Crystal record: Ca2IrB (R3m)

The starting structure is a calculated one from the Alexandria database (agm003635611).

How was it computed?
Structure relaxed by r2SCAN in our DFT code. Relaxed separately: PBEsol (our DFT code).

Computing times, on virtual CPUs of a shared AMD EPYC server
Method | k-points | One run
r2SCAN (our DFT code) | 11×11×11 | 59 s on 1 CPU
PBEsol (our DFT code) | 11×11×11 | 46 s on 1 CPU
mBEEF (VASP) | 11×11×11 | not given
rSCAN (GPAW) | 11×11×11 | not given
HSE06 (our DFT code) | 9×9×9 | 65 s on 6 CPUs
HISS+SOC (our DFT code) | 9×9×9 | 3.1 min on 16 CPUs
RPA@r2SCAN (VASP) | n/a | not given
One run is the wall time to compute the 4-atom cell from scratch, at fixed geometry with those k-points, plus any analysis of its bands, orbitals and charges, which differs between methods. The RPA's time for a cell covers about twenty starts of its program, on the primitive cell and several k-meshes, which count as one run.

The plasma energy is the unscreened one, from the bands' slopes on the Fermi surface, which was sampled on a fine grid of its own, and not on the k-mesh. It is not the plasmon's energy, which is shifted by transitions between bands. Among metals that have been measured, Drude fits to optical data mostly come within 10% of such values for simple and noble metals. They are up to about 40% lower for transition metals and their compounds, and lower still for strongly correlated ones. The mean over directions is a root mean square, and can be far from the value in any one direction: here the values in the basal plane and along c differ by a factor of up to 1.9. Spin-orbit coupling can matter with Ir: in tests on metals with 5d elements, it lowered the plasma energy by 5% typically and 17% at most. The resistivity is only the part that phonons cause in a perfect, ordered crystal, by the Boltzmann equation with harmonic phonons and no thermal expansion. In tests, half of 74 compounds measured 1.1 to 2 times r2SCAN's value, or 1.2 to 2.1 times PBEsol's, in part from their defects. A quarter measured more, carbides often several times as much, and a few about a third less than was computed. Spin-orbit coupling is left out, and can matter with Ir: in tests with Ta, W, Re, Ir and Pt, leaving it out put the resistivity 4 to 36% low. The mean over directions is the inverse of the mean conductivity, and is near a polycrystal's value.

Where are the atoms?
The crystal is trigonal (R3m). Its primitive cell in JSON:
{"lattice_angstrom": [[-3.6715, 0.0, 0.0], [1.8357, -3.1796, 0.0], [1.8357, 1.0599, 7.7459]], "species": ["B", "Ca", "Ca", "Ir"], "fractional": [[0.4852, 0.2426, 0.7278], [0.0004, 0.0002, 0.0006], [0.6369, 0.8184, 0.4553], [0.1521, 0.5761, 0.7282]]}

What is known of its stability?
At 0 K, r2SCAN finds no imaginary vibration in a supercell of 256 atoms. The RPA's numerical error is about 5 meV per atom in a crystal with a clear gap and 15 in one without, or at times three times that, so it doesn't resolve smaller differences. In RPA@r2SCAN (VASP), at the r2SCAN geometry, this crystal's formation energy from the elements is −0.341 eV/atom.

What does the calculation predict?
Property | Method and value
Formation energy (eV/atom) | r2SCAN gives −0.457, PBEsol gives −0.378
Volume per atom (Å³) | r2SCAN gives 22.61, PBEsol gives 22.08
Resistivity from phonons at 300 K (mean over directions), in μΩ cm | r2SCAN gives 17.0, PBEsol gives 19.0
Drude plasma energy (mean over directions), in eV | r2SCAN gives 4.02, PBEsol gives 3.76

It has no band gap in r2SCAN. It has none in HSE06 or HISS+SOC either.